Relaxed structures from a DFT study of interstitial Ni in ZrO2 (Pca21)

They can include metastable forms and reference structures, such as a clean host or a free molecule. Learned potentials proposed many of the starting structures, and made any amorphous part.

A periodic cell (NiO128Zr64, charge +3, atomic moments summing to 0.9 μB), relaxed in r2SCAN:
193
Lattice="0 10.1442 10.1948 0 10.1442 -10.1948 -10.5722 10.1442 0" pbc="T T T"
O -1.204 10.341 -8.89
O -3.861 15.061 -8.922
O -6.554 15.445 -8.944
O -9.154 20.109 -8.905
O -1.974 13.032 -8.364
O -7.241 18.113 -8.351
Zr -5.416 14.293 -7.681
Zr -0.158 8.963 -7.64
Zr -2.744 11.325 -7.603
Zr -8.129 16.43 -7.644
O -6.71 15.376 -6.364
O -9.367 20.11 -6.355
O -1.439 10.314 -6.348
O -4.071 15.064 -6.347
O -5.883 12.894 -6.034
O -0.716 7.951 -5.811
O -3.307 12.324 -5.769
O -0.698 13.024 -5.828
O -8.646 17.407 -5.812
O -3.363 17.42 -5.812
O -6.005 18.1 -5.806
O -8.641 22.486 -5.813
Zr -2.465 8.941 -5.075
Zr -7.812 14.042 -5.107
Zr -2.467 14.032 -5.083
Zr -10.424 16.407 -5.087
Zr -5.121 16.441 -5.057
Zr -7.776 19.114 -5.094
Zr -10.402 21.479 -5.077
Zr -5.054 11.32 -4.892
O -1.22 5.25 -3.809
O -3.819 9.963 -3.783
O -6.483 10.281 -3.794
O -1.196 10.322 -3.799
O -9.137 15.001 -3.826
O -3.861 15.027 -3.807
O -6.519 15.384 -3.831
O -1.214 15.405 -3.811
O -9.138 20.098 -3.807
O -3.873 20.099 -3.812
O -6.512 20.476 -3.785
O -9.153 25.176 -3.818
O -7.137 12.945 -3.423
O -1.92 7.936 -3.29
O -1.91 13.028 -3.271
O -9.858 17.386 -3.266
O -7.216 18.089 -3.263
O -1.938 18.096 -3.262
O -7.224 23.175 -3.258
O -4.525 12.357 -3.21
O -4.579 17.398 -3.246
O -9.85 22.471 -3.25
Zr -2.805 6.247 -2.554
Zr -0.156 14.033 -2.551
Zr -8.09 16.391 -2.566
Zr -0.168 3.889 -2.537
Zr -5.441 8.935 -2.514
Zr -0.146 8.944 -2.549
Zr -8.087 11.328 -2.537
Zr -2.752 11.343 -2.508
Zr -5.454 14.065 -2.536
Zr -2.784 16.398 -2.536
Zr -5.458 19.096 -2.545
Zr -8.088 21.473 -2.536
O -1.428 5.266 -1.265
O -4.069 9.964 -1.257
O -6.721 10.33 -1.259
O -1.415 10.315 -1.261
O -9.358 15.046 -1.273
O -4.059 15.019 -1.267
O -6.711 15.401 -1.281
O -1.409 15.4 -1.261
O -9.347 20.091 -1.272
O -4.053 20.081 -1.282
O -9.338 25.155 -1.261
O -6.705 20.473 -1.206
O -6.015 13.024 -0.754
O -0.721 2.892 -0.716
O -3.371 7.278 -0.743
O -6.014 7.957 -0.722
O -0.719 7.952 -0.719
O -3.341 12.322 -0.689
O -8.646 12.354 -0.747
O -0.727 13.009 -0.743
O -8.64 17.413 -0.733
O -3.351 17.402 -0.711
O -6.004 18.103 -0.698
O -0.712 18.098 -0.707
O -8.645 22.465 -0.686
O -3.358 22.482 -0.719
O -6.013 23.173 -0.705
O -8.645 27.547 -0.721
Zr -5.081 21.467 -0.106
Zr -2.471 3.9 -0.009
Zr -5.118 6.282 -0.031
Zr -7.787 8.97 0.012
Zr -2.502 8.971 0.001
Zr -10.414 11.332 0.003
Zr -5.138 11.333 0.007
Zr -7.777 14.037 0.011
Zr -2.484 14.029 0.011
Zr -10.429 16.398 0.001
Zr -5.12 16.383 -0.023
Zr -7.794 19.053 -0.01
Zr -2.481 19.105 0.021
Zr -10.45 21.45 -0.047
Zr -7.785 24.182 -0.031
Zr -10.405 26.541 -0.008
O -1.226 5.261 1.283
O -3.878 9.952 1.29
O -6.515 10.337 1.289
O -1.242 10.344 1.285
O -9.154 15.042 1.28
O -3.873 15.033 1.278
O -6.515 15.43 1.278
O -1.228 15.425 1.286
O -9.201 20.072 1.266
O -3.842 20.164 1.29
O -9.149 25.143 1.295
O -6.397 20.614 1.404
O -4.602 7.243 1.839
O -1.956 7.958 1.818
O -9.868 12.349 1.818
O -4.596 12.341 1.829
O -7.228 13.041 1.825
O -1.959 13.055 1.849
O -9.863 17.414 1.82
O -4.57 17.394 1.795
O -1.946 18.114 1.845
O -7.219 18.162 1.837
O -9.944 22.51 1.784
O -4.601 22.598 1.799
O -9.877 27.542 1.827
O -7.195 23.123 1.94
Zr -8.103 16.405 2.545
Zr -2.8 16.395 2.54
Zr -0.16 3.894 2.553
Zr -2.791 6.279 2.569
Zr -0.218 8.933 2.551
Zr -5.457 8.967 2.554
Zr -8.095 11.337 2.557
Zr -2.829 11.338 2.555
Zr -5.455 14.041 2.551
Zr -0.207 14.083 2.563
Zr -5.406 18.988 2.587
Zr -8.415 21.468 2.565
Ni -5.925 21.794 2.755
O -1.428 5.257 3.835
O -4.093 9.967 3.838
O -6.723 10.338 3.846
O -1.463 10.336 3.847
O -9.353 15.05 3.821
O -4.074 15.052 3.831
O -6.717 15.431 3.831
O -1.444 15.42 3.839
O -4.156 20.186 3.837
O -6.79 20.583 3.833
O -9.376 25.191 3.837
O -9.437 20.119 3.85
O -3.406 17.468 4.325
O -0.739 7.94 4.36
O -3.375 12.34 4.39
O -5.999 13.045 4.384
O -0.736 13.034 4.371
O -8.653 17.436 4.368
O -6.018 18.133 4.381
O -8.72 22.518 4.361
Zr -2.501 8.968 5.106
Zr -5.141 11.335 5.107
Zr -7.768 14.037 5.097
Zr -2.498 14.029 5.099
Zr -10.421 16.402 5.099
Zr -5.135 16.393 5.103
Zr -7.799 19.09 5.137
Zr -10.477 21.495 5.151
O -1.228 10.321 6.405
O -3.873 15.034 6.374
O -6.506 15.405 6.378
O -9.142 20.118 6.388
O -1.925 13.01 6.913
O -9.863 17.413 6.92
O -4.574 17.409 6.913
O -7.23 18.085 6.911
O -9.852 22.489 6.939
O -4.582 12.322 6.959
Zr -2.796 11.317 7.639
Zr -5.454 14.032 7.644
Zr -8.096 16.393 7.643
Zr -0.166 8.947 7.67
O -1.429 10.336 8.949
O -4.065 15.028 8.926
O -6.711 15.4 8.919
O -9.357 20.105 8.936

A periodic cell (NiO64Zr32, charge +1, atomic moments summing to 1 μB), relaxed in r2SCAN:
97
Lattice="10.5722 0 0 5.2861 -10.1442 0 5.2861 0 -10.1948" pbc="T T T"
Zr 15.991 -8.915 -10.182
Zr 8.064 -1.185 -10.192
Ni 11.157 -1.519 -9.995
O 19.965 -9.953 -8.923
O 14.591 -9.873 -8.877
O 11.971 -5.258 -8.941
O 17.272 -5.258 -8.934
O 9.332 -4.901 -8.933
O 14.627 -4.87 -8.938
O 6.708 -0.181 -8.918
O 12.023 -0.172 -8.923
O 11.23 -2.823 -8.469
O 11.273 -7.939 -8.377
O 16.557 -7.932 -8.38
O 8.629 -7.265 -8.381
O 13.912 -7.225 -8.373
O 5.989 -2.877 -8.392
O 8.609 -2.162 -8.369
O 13.956 -2.184 -8.385
Zr 13.032 -8.927 -7.655
Zr 15.681 -6.231 -7.659
Zr 7.749 -3.874 -7.663
Zr 13.038 -3.87 -7.688
Zr 18.334 -8.942 -7.648
Zr 10.391 -6.26 -7.644
Zr 5.153 -1.178 -7.631
Zr 10.333 -1.13 -7.572
O 9.131 -9.942 -6.385
O 6.489 -5.236 -6.385
O 11.779 -5.233 -6.398
O 9.131 -4.867 -6.384
O 14.411 -4.847 -6.395
O 6.49 -0.156 -6.36
O 11.761 -0.145 -6.365
O 14.397 -9.936 -6.345
O 12.463 -2.841 -5.907
O 7.207 -7.93 -5.837
O 12.484 -7.921 -5.828
O 9.848 -7.238 -5.827
O 15.139 -7.23 -5.828
O 7.195 -2.858 -5.847
O 4.567 -2.162 -5.814
O 9.824 -2.18 -5.81
Zr 10.721 -8.927 -5.107
Zr 16.002 -8.924 -5.095
Zr 8.07 -6.233 -5.11
Zr 13.362 -6.228 -5.128
Zr 5.434 -3.873 -5.115
Zr 10.722 -3.884 -5.118
Zr 8.058 -1.177 -5.082
Zr 13.35 -1.171 -5.14
O 9.327 -9.931 -3.845
O 14.628 -9.945 -3.829
O 6.69 -5.245 -3.839
O 11.984 -5.246 -3.843
O 9.338 -4.864 -3.838
O 14.624 -4.876 -3.84
O 6.685 -0.172 -3.814
O 11.992 -0.175 -3.833
O 5.993 -7.959 -3.272
O 11.269 -7.948 -3.273
O 13.911 -7.27 -3.297
O 8.624 -7.247 -3.282
O 6.001 -2.867 -3.295
O 11.292 -2.871 -3.314
O 3.338 -2.186 -3.329
O 8.636 -2.167 -3.263
Zr 7.772 -8.956 -2.556
Zr 13.043 -8.945 -2.562
Zr 5.104 -6.268 -2.598
Zr 10.396 -6.238 -2.584
Zr 7.767 -3.87 -2.567
Zr 13.048 -3.878 -2.568
Zr 5.083 -1.172 -2.646
Zr 10.437 -1.161 -2.601
O 9.146 -9.993 -1.276
O 14.474 -9.923 -1.296
O 6.519 -5.313 -1.312
O 11.792 -5.274 -1.292
O 3.848 -4.929 -1.301
O 9.155 -4.876 -1.289
O 1.227 -0.19 -1.281
O 6.464 -0.24 -1.252
O 9.854 -7.252 -0.751
O 4.504 -2.324 -0.847
O 9.918 -2.198 -0.774
O 7.241 -7.967 -0.717
O 12.5 -7.982 -0.733
O 4.578 -7.25 -0.733
O 1.934 -2.892 -0.74
O 7.245 -2.917 -0.711
Zr 5.42 -4.064 -0.053
Zr 5.47 -8.939 -0.02
Zr 13.354 -6.281 -0.017
Zr 8.102 -6.25 -0.019
Zr 10.748 -3.912 -0.019
Zr 8.295 -1.185 -0.014

A periodic cell (NiO64Zr32, charge +4), relaxed in HSE06:
97
Lattice="10.5722 0 0 5.2861 -10.1442 0 5.2861 0 -10.1948" pbc="T T T"
Zr 16.471 -8.959 -10.165
Zr 18.702 -6.2 -10.185
Zr 13.473 -1.259 -10.182
Zr 10.703 -8.937 -10.126
Ni 13.852 -8.731 -9.975
O 12.577 -9.804 -9.16
O 14.974 -9.845 -8.999
O 20.216 -10.123 -8.865
O 11.994 -5.192 -8.902
O 17.32 -5.165 -8.912
O 14.657 -4.969 -8.924
O 9.371 -4.865 -8.91
O 12.287 -0.081 -8.892
O 13.831 -7.436 -8.644
O 6.124 -2.684 -8.572
O 8.7 -7.321 -8.478
O 16.731 -7.838 -8.413
O 11.318 -2.799 -8.441
O 13.982 -2.31 -8.396
O 8.674 -2.158 -8.434
O 11.271 -7.909 -8.281
Zr 15.739 -6.267 -7.666
Zr 10.365 -6.268 -7.626
Zr 7.787 -3.859 -7.647
Zr 13.011 -3.881 -7.595
Zr 10.425 -1.191 -7.633
Zr 18.423 -8.884 -7.506
Zr 5.071 -1.347 -7.482
Zr 13.041 -8.769 -7.278
O 6.431 -0.109 -6.464
O 14.365 -10.063 -6.37
O 6.447 -5.275 -6.381
O 9.068 -4.922 -6.356
O 14.414 -4.94 -6.372
O 11.706 -0.154 -6.367
O 9.057 -10.052 -6.27
O 11.737 -5.266 -6.348
O 14.848 -7.475 -6.148
O 9.695 -7.372 -5.897
O 12.421 -2.882 -5.859
O 7.069 -2.83 -5.95
O 9.776 -2.275 -5.931
O 17.638 -7.908 -5.822
O 4.458 -2.287 -5.78
O 12.318 -7.892 -5.642
Zr 15.936 -8.979 -5.123
Zr 8.053 -6.267 -5.072
Zr 13.345 -6.209 -5.061
Zr 5.417 -3.951 -5.088
Zr 10.666 -3.896 -5.093
Zr 8.046 -1.253 -5.111
Zr 10.609 -8.994 -5.038
Zr 13.283 -1.256 -5.03
O 6.662 -0.219 -3.881
O 14.599 -9.998 -3.835
O 11.94 -5.301 -3.804
O 6.682 -5.242 -3.819
O 9.338 -4.946 -3.824
O 14.597 -4.915 -3.83
O 11.921 -0.19 -3.845
O 9.291 -10.008 -3.722
O 13.972 -7.315 -3.377
O 8.638 -2.251 -3.37
O 5.981 -7.932 -3.322
O 8.64 -7.314 -3.297
O 6.003 -2.876 -3.319
O 11.283 -2.867 -3.346
O 3.34 -2.23 -3.254
O 11.235 -8.015 -3.212
Zr 7.68 -8.99 -2.65
Zr 13.074 -9.006 -2.63
Zr 10.41 -6.297 -2.589
Zr 7.767 -3.884 -2.567
Zr 13.005 -3.921 -2.58
Zr 5.146 -1.252 -2.57
Zr 5.092 -6.267 -2.541
Zr 10.388 -1.19 -2.544
O 11.74 -5.315 -1.256
O 6.49 -5.238 -1.277
O 3.844 -4.882 -1.283
O 9.166 -4.944 -1.303
O 1.126 -0.16 -1.269
O 6.548 -0.238 -1.304
O 14.4 -9.972 -1.249
O 8.948 -9.88 -1.152
O 12.623 -7.868 -0.862
O 7.215 -2.896 -0.759
O 12.452 -2.931 -0.827
O 9.835 -2.275 -0.821
O 4.541 -2.165 -0.764
O 7.284 -7.885 -0.737
O 4.648 -7.249 -0.744
O 9.761 -7.5 -0.559
Zr 8.025 -6.034 -0.019
Zr 5.442 -3.85 -0.001
Zr 10.739 -3.91 -0.019
Zr 2.761 -1.367 -0.012

A periodic cell (NiO64Zr32, charge +3, net moment 1 μB), relaxed in HSE06:
97
Lattice="10.5722 0 0 5.2861 -10.1442 0 5.2861 0 -10.1948" pbc="T T T"
Zr 18.703 -6.206 -10.189
Zr 8.046 -1.345 -10.188
Zr 10.696 -8.959 -10.134
Ni 13.807 -8.758 -9.966
O 12.378 -9.987 -9.067
O 14.891 -9.868 -8.993
O 20.096 -10.062 -8.862
O 12.003 -5.204 -8.917
O 17.313 -5.188 -8.918
O 9.37 -4.873 -8.915
O 14.654 -4.947 -8.922
O 12.194 -0.11 -8.911
O 13.832 -7.421 -8.609
O 6.089 -2.737 -8.517
O 16.69 -7.868 -8.418
O 8.675 -7.299 -8.443
O 11.308 -2.818 -8.428
O 13.956 -2.277 -8.395
O 8.667 -2.181 -8.42
O 11.248 -7.916 -8.304
Zr 15.723 -6.273 -7.67
Zr 18.402 -8.922 -7.561
Zr 10.375 -6.262 -7.627
Zr 7.778 -3.877 -7.644
Zr 13.017 -3.882 -7.607
Zr 10.419 -1.188 -7.647
Zr 5.069 -1.299 -7.533
Zr 12.997 -8.844 -7.358
O 14.367 -10.044 -6.37
O 6.451 -5.278 -6.389
O 11.748 -5.262 -6.355
O 9.082 -4.919 -6.359
O 14.412 -4.934 -6.378
O 11.718 -0.166 -6.378
O 6.421 -0.141 -6.413
O 9.068 -10.027 -6.287
O 14.941 -7.423 -6.07
O 9.754 -7.335 -5.862
O 7.12 -2.863 -5.907
O 9.808 -2.255 -5.902
O 17.691 -7.932 -5.828
O 12.444 -2.888 -5.848
O 4.49 -2.269 -5.822
O 12.366 -7.918 -5.689
Zr 15.959 -8.973 -5.126
Zr 8.068 -6.275 -5.079
Zr 13.353 -6.224 -5.072
Zr 5.423 -3.94 -5.1
Zr 10.678 -3.902 -5.088
Zr 8.059 -1.248 -5.102
Zr 13.307 -1.246 -5.051
Zr 10.632 -8.982 -5.036
O 6.682 -0.213 -3.862
O 11.943 -0.197 -3.85
O 14.617 -9.991 -3.832
O 11.962 -5.291 -3.812
O 6.688 -5.247 -3.83
O 9.341 -4.941 -3.818
O 14.612 -4.918 -3.836
O 9.309 -10.007 -3.742
O 13.962 -7.306 -3.353
O 5.988 -7.939 -3.325
O 8.64 -7.315 -3.296
O 5.999 -2.874 -3.32
O 11.282 -2.875 -3.325
O 3.349 -2.232 -3.274
O 8.641 -2.234 -3.342
O 11.253 -8.004 -3.221
Zr 7.694 -8.996 -2.643
Zr 13.078 -9.003 -2.619
Zr 7.763 -3.884 -2.581
Zr 13.016 -3.922 -2.578
Zr 5.138 -1.246 -2.559
Zr 5.103 -6.269 -2.546
Zr 10.402 -6.306 -2.547
Zr 10.396 -1.194 -2.541
O 14.403 -9.97 -1.254
O 11.768 -5.291 -1.266
O 6.506 -5.241 -1.284
O 3.859 -4.882 -1.285
O 9.164 -4.885 -1.298
O 6.531 -0.217 -1.302
O 1.136 -0.146 -1.288
O 8.974 -9.894 -1.174
O 12.622 -7.896 -0.826
O 7.21 -2.887 -0.765
O 12.463 -2.915 -0.81
O 4.55 -2.173 -0.756
O 9.85 -2.238 -0.781
O 7.265 -7.892 -0.735
O 9.827 -7.365 -0.652
O 4.641 -7.252 -0.74
Zr 11.096 -8.928 -0.007
Zr 8.063 -6.053 -0.033
Zr 5.446 -3.859 -0.005
Zr 10.743 -3.903 -0.021
Zr 8.149 -1.242 0.001

A periodic cell (NiO64Zr32, charge +2, net moment 2 μB), relaxed in HSE06:
97
Lattice="10.5722 0 0 5.2861 -10.1442 0 5.2861 0 -10.1948" pbc="T T T"
Zr 16.027 -8.833 -10.19
Zr 8.071 -1.202 -10.161
Zr 13.685 -1.172 -10.186
Ni 11.138 -1.425 -9.979
O 9.717 -0.143 -9.061
O 12.261 -0.156 -8.972
O 20.132 -10.027 -8.914
O 17.292 -5.262 -8.918
O 12.005 -5.235 -8.929
O 9.355 -4.934 -8.916
O 14.654 -4.939 -8.917
O 6.886 -0.096 -8.881
O 14.004 -7.386 -8.493
O 11.225 -2.812 -8.502
O 11.31 -7.89 -8.388
O 16.597 -7.933 -8.416
O 8.668 -7.311 -8.423
O 6.021 -2.855 -8.433
O 14.016 -2.252 -8.407
O 8.616 -2.241 -8.333
Zr 13.053 -3.873 -7.674
Zr 13.008 -8.865 -7.551
Zr 18.362 -8.944 -7.636
Zr 10.385 -6.264 -7.618
Zr 15.699 -6.258 -7.645
Zr 7.738 -3.887 -7.635
Zr 5.185 -1.224 -7.58
Zr 10.377 -1.295 -7.4
O 9.098 -9.978 -6.377
O 14.365 -10.004 -6.412
O 6.449 -5.234 -6.36
O 11.769 -5.226 -6.375
O 9.11 -4.889 -6.359
O 14.384 -4.875 -6.381
O 11.738 -0.124 -6.364
O 6.445 -0.132 -6.319
O 12.358 -2.768 -5.996
O 7.17 -7.901 -5.868
O 9.809 -7.266 -5.852
O 15.07 -7.286 -5.893
O 7.135 -2.828 -5.862
O 12.436 -7.891 -5.829
O 4.509 -2.208 -5.833
O 9.753 -2.23 -5.715
Zr 10.679 -8.918 -5.073
Zr 15.996 -8.916 -5.098
Zr 8.05 -6.245 -5.085
Zr 13.363 -6.219 -5.093
Zr 5.424 -3.877 -5.083
Zr 10.721 -3.924 -5.072
Zr 8.01 -1.175 -5.057
Zr 13.333 -1.179 -5.124
O 14.618 -9.951 -3.856
O 9.316 -9.951 -3.846
O 6.708 -5.213 -3.816
O 11.989 -5.225 -3.829
O 9.332 -4.866 -3.809
O 14.633 -4.904 -3.823
O 11.982 -0.164 -3.827
O 6.672 -0.15 -3.793
O 5.999 -7.928 -3.323
O 11.281 -7.917 -3.294
O 8.639 -7.273 -3.313
O 13.931 -7.284 -3.314
O 11.305 -2.852 -3.33
O 6.002 -2.837 -3.304
O 3.342 -2.209 -3.348
O 8.612 -2.154 -3.236
Zr 13.044 -8.937 -2.561
Zr 5.112 -6.274 -2.569
Zr 10.385 -6.236 -2.57
Zr 5.064 -1.159 -2.628
Zr 10.432 -1.155 -2.604
Zr 7.764 -8.963 -2.547
Zr 13.04 -3.867 -2.536
Zr 7.751 -3.843 -2.544
O 9.091 -10.001 -1.289
O 14.473 -9.918 -1.298
O 11.771 -5.256 -1.284
O 6.506 -5.248 -1.293
O 3.841 -4.931 -1.281
O 9.114 -4.861 -1.263
O 1.204 -0.184 -1.259
O 6.407 -0.181 -1.256
O 7.219 -7.917 -0.779
O 12.499 -7.942 -0.771
O 9.841 -7.243 -0.794
O 4.524 -2.318 -0.829
O 9.934 -2.233 -0.81
O 4.586 -7.258 -0.747
O 1.945 -2.892 -0.742
O 7.159 -2.771 -0.653
Zr 5.512 -8.915 -0.002
Zr 8.103 -6.252 -0.016
Zr 13.373 -6.28 0
Zr 5.403 -4.067 -0.03
Zr 10.755 -3.922 -0.001

A periodic cell (NiO64Zr32, charge +1, net moment 1 μB), relaxed in HSE06:
97
Lattice="10.5722 0 0 5.2861 -10.1442 0 5.2861 0 -10.1948" pbc="T T T"
Zr 8.087 -1.192 -10.193
O 14.647 -9.969 -8.926
O 19.986 -9.942 -8.904
O 17.29 -5.253 -8.933
O 12.019 -5.207 -8.938
O 9.358 -4.85 -8.949
O 14.65 -4.888 -8.934
O 11.972 -0.205 -8.94
O 6.731 -0.141 -8.918
O 11.361 -7.816 -8.494
O 16.525 -7.935 -8.428
O 13.938 -7.272 -8.401
O 8.617 -7.245 -8.376
O 6.015 -2.882 -8.406
O 11.292 -2.877 -8.391
O 8.631 -2.193 -8.38
O 13.944 -2.188 -8.398
Zr 18.129 -8.958 -7.651
Zr 15.682 -6.234 -7.655
Zr 10.439 -6.089 -7.689
Zr 7.758 -3.89 -7.657
Zr 13.071 -3.862 -7.651
Zr 10.388 -1.209 -7.657
Zr 13.084 -8.961 -7.637
Zr 5.152 -1.245 -7.624
Ni 9.992 -8.649 -7.441
O 9.098 -10.001 -6.375
O 14.42 -9.975 -6.369
O 6.504 -5.259 -6.387
O 11.795 -5.228 -6.381
O 9.159 -4.904 -6.39
O 14.429 -4.903 -6.382
O 11.732 -0.171 -6.376
O 6.527 -0.246 -6.327
O 9.914 -7.328 -5.913
O 15.144 -7.281 -5.857
O 12.529 -7.966 -5.836
O 7.181 -7.941 -5.85
O 7.222 -2.903 -5.841
O 12.505 -2.862 -5.846
O 4.576 -2.234 -5.85
O 9.857 -2.215 -5.842
Zr 15.995 -8.963 -5.075
Zr 8.11 -6.277 -5.126
Zr 13.399 -6.273 -5.1
Zr 5.467 -3.909 -5.1
Zr 10.753 -3.876 -5.088
Zr 8.106 -1.213 -5.105
Zr 13.389 -1.207 -5.088
Zr 10.817 -9.001 -5.002
O 9.4 -10.008 -3.813
O 14.67 -10 -3.812
O 6.75 -5.278 -3.842
O 12.027 -5.258 -3.832
O 9.382 -4.923 -3.844
O 14.673 -4.923 -3.832
O 6.763 -0.186 -3.795
O 12.033 -0.184 -3.836
O 8.689 -7.316 -3.365
O 6.016 -7.963 -3.283
O 11.33 -7.945 -3.27
O 13.961 -7.301 -3.31
O 6.017 -2.897 -3.293
O 11.308 -2.887 -3.295
O 3.377 -2.229 -3.299
O 8.668 -2.234 -3.298
Zr 7.792 -8.97 -2.579
Zr 5.137 -6.272 -2.555
Zr 10.419 -6.26 -2.557
Zr 7.781 -3.908 -2.57
Zr 13.074 -3.906 -2.551
Zr 10.42 -1.218 -2.555
Zr 13.085 -8.964 -2.526
Zr 5.142 -1.22 -2.54
O 9.141 -9.98 -1.279
O 14.446 -9.985 -1.263
O 6.506 -5.251 -1.285
O 11.789 -5.264 -1.286
O 3.865 -4.912 -1.285
O 9.144 -4.912 -1.29
O 1.229 -0.199 -1.293
O 6.504 -0.185 -1.279
O 7.223 -7.945 -0.791
O 4.563 -7.296 -0.763
O 9.842 -7.288 -0.777
O 7.22 -2.86 -0.76
O 12.499 -7.959 -0.732
O 1.935 -2.882 -0.747
O 4.57 -2.199 -0.74
O 9.862 -2.213 -0.746
Zr 5.492 -8.971 -0.08
Zr 10.711 -8.981 -0.043
Zr 8.097 -6.27 -0.008
Zr 13.382 -6.278 -0.005
Zr 5.467 -3.872 -0.033
Zr 10.748 -3.903 -0.023
Zr 8.103 -1.203 -0.004

A periodic cell (NiO64Zr32), relaxed in HSE06:
97
Lattice="10.5722 0 0 5.2861 -10.1442 0 5.2861 0 -10.1948" pbc="T T T"
Zr 13.372 -6.29 -10.181
Zr 18.675 -6.282 -10.193
O 19.923 -10.034 -9.014
O 6.724 -0.171 -8.953
O 14.637 -9.98 -8.944
O 17.305 -5.27 -8.922
O 12.032 -5.214 -8.912
O 9.371 -4.905 -8.922
O 14.665 -4.905 -8.919
O 11.963 -0.21 -8.941
O 11.397 -7.812 -8.552
O 16.554 -7.943 -8.415
O 13.953 -7.288 -8.384
O 6.023 -2.885 -8.41
O 11.286 -2.879 -8.377
O 8.649 -2.211 -8.397
O 13.943 -2.21 -8.395
O 8.666 -7.292 -8.348
Zr 18.189 -8.969 -7.658
Zr 7.762 -3.895 -7.651
Zr 5.159 -1.212 -7.657
Zr 10.393 -1.196 -7.664
Zr 13.031 -8.98 -7.637
Ni 10.138 -8.716 -7.582
Zr 15.686 -6.253 -7.646
Zr 10.429 -6.164 -7.598
Zr 13.071 -3.867 -7.647
O 14.451 -9.959 -6.389
O 9.176 -9.922 -6.425
O 6.502 -5.259 -6.377
O 11.807 -5.228 -6.358
O 9.154 -4.862 -6.377
O 14.435 -4.892 -6.37
O 11.785 -0.188 -6.384
O 6.602 -0.318 -6.328
O 4.575 -2.202 -5.852
O 7.207 -7.952 -5.848
O 12.537 -7.951 -5.842
O 15.157 -7.264 -5.832
O 7.23 -2.917 -5.829
O 12.51 -2.861 -5.827
O 9.869 -2.197 -5.835
O 9.892 -7.144 -5.68
Zr 10.797 -8.959 -5.114
Zr 16.01 -8.965 -5.099
Zr 8.107 -6.26 -5.094
Zr 13.4 -6.254 -5.09
Zr 5.47 -3.892 -5.101
Zr 10.743 -3.877 -5.082
Zr 8.111 -1.204 -5.108
Zr 13.4 -1.192 -5.103
O 9.379 -9.98 -3.856
O 12.018 -0.187 -3.851
O 14.659 -9.988 -3.843
O 6.722 -5.255 -3.813
O 12.021 -5.248 -3.821
O 9.362 -4.881 -3.809
O 14.663 -4.904 -3.821
O 6.74 -0.169 -3.819
O 5.997 -7.964 -3.295
O 11.307 -7.937 -3.272
O 8.631 -7.27 -3.277
O 13.942 -7.283 -3.302
O 6.009 -2.873 -3.298
O 11.297 -2.886 -3.286
O 3.362 -2.209 -3.306
O 8.647 -2.22 -3.282
Zr 7.78 -8.967 -2.588
Zr 13.053 -8.958 -2.555
Zr 5.129 -6.271 -2.553
Zr 10.4 -6.268 -2.561
Zr 5.133 -1.19 -2.571
Zr 10.401 -1.21 -2.574
Zr 7.769 -3.902 -2.544
Zr 13.061 -3.898 -2.546
O 9.141 -9.983 -1.3
O 14.431 -9.994 -1.32
O 6.48 -5.266 -1.262
O 11.775 -5.266 -1.278
O 3.847 -4.921 -1.271
O 9.122 -4.922 -1.263
O 1.224 -0.21 -1.312
O 6.496 -0.189 -1.287
O 7.22 -7.961 -0.798
O 4.555 -7.31 -0.769
O 4.572 -2.214 -0.759
O 9.854 -2.228 -0.763
O 12.506 -7.969 -0.722
O 9.851 -7.29 -0.75
O 1.933 -2.89 -0.746
O 7.21 -2.89 -0.74
Zr 5.476 -8.994 -0.098
Zr 10.713 -8.98 -0.033
Zr 5.458 -3.888 0
Zr 10.737 -3.906 -0.014
Zr 2.816 -1.202 -0.019
Zr 8.097 -1.2 -0.025
